Crystal record: TiTa2Ru4Al (R-3m)

The starting structure is that of NbRu2Al (Fm-3m), with half of the Al replaced by Ti and Nb replaced by Ta in one ordered arrangement.

Structure relaxed by r2SCAN in our DFT code. Also run on that structure: the hybrid HSE06 (our DFT code). Relaxed separately: PBEsol (our DFT code) and the machine-learned potential PET-MAD-S 1.6.

Computing times, on virtual CPUs of a shared AMD EPYC server
Method | k-points | One run
r2SCAN (our DFT code) | 11×11×11 | 93 s on 1 CPU
r2SCAN (VASP) | 11×11×11 | not given
PBEsol (our DFT code) | 11×11×11 | 60 s on 1 CPU
rMS-RPBEl (VASP) | 11×11×11 | not given
r2SCAN+SOC (our DFT code) | 11×11×11 | 2.4 min on 2 CPUs
HSE06 (our DFT code) | 10×10×10 | 34 s on 16 CPUs
HISS (our DFT code) | 10×10×10 | 41 s on 16 CPUs
PET-MAD-S 1.6 | n/a | under 1 s on 1 CPU
One run is the wall time to compute the 8-atom cell from scratch, at fixed geometry with those k-points, plus any analysis of its bands, orbitals and charges, which differs between methods.

HSE06 tends to make a metal's bands too wide and its moments too large, so a GGA is often nearer to measurement. The density of states is a broadened average over interpolated bands, and can be 20% or more from the value at the Fermi level itself.

Property | Method and value
Formation energy (eV/atom) | r2SCAN gives −0.724, PBEsol gives −0.628, PET-MAD-S 1.6 gives −0.707
Volume per atom (Å³) | r2SCAN gives 14.77, PBEsol gives 14.57, PET-MAD-S 1.6 gives 14.98
Bulk modulus (GPa) | PBEsol gives 257, PET-MAD-S 1.6 gives 187
Density of states at E_F (states/eV per atom) | r2SCAN gives 0.42, HSE06 gives 0.24, PBEsol gives 0.44
Shear modulus (GPa) | PBEsol gives 122, PET-MAD-S 1.6 gives 92
Debye temperature from elasticity (K) | PBEsol gives 434, PET-MAD-S 1.6 gives 379
Highest phonon at Γ (cm⁻¹) | PBEsol gives 308, PET-MAD-S 1.6 gives 272

It has no band gap in r2SCAN, and the states at the Fermi level are mainly Ru d and Ti d. It has none in HSE06 or HISS either.

At 0 K, PBEsol finds no imaginary vibration at the zone centre.

The crystal is trigonal (R-3m). Its primitive cell in fractional coordinates:
a, b, c = 4.363, 4.363, 7.599 Å; α, β, γ = 90°, 106.68°, 120°
Al 0 0 0
Ti 0 0.5 0.5
Ru 0.75 0.375 0.125
Ru 0.2497 0.1248 0.3745
Ru 0.7503 0.8752 0.6255
Ru 0.25 0.625 0.875
Ta 0.4972 0.7486 0.2458
Ta 0.5028 0.2514 0.7542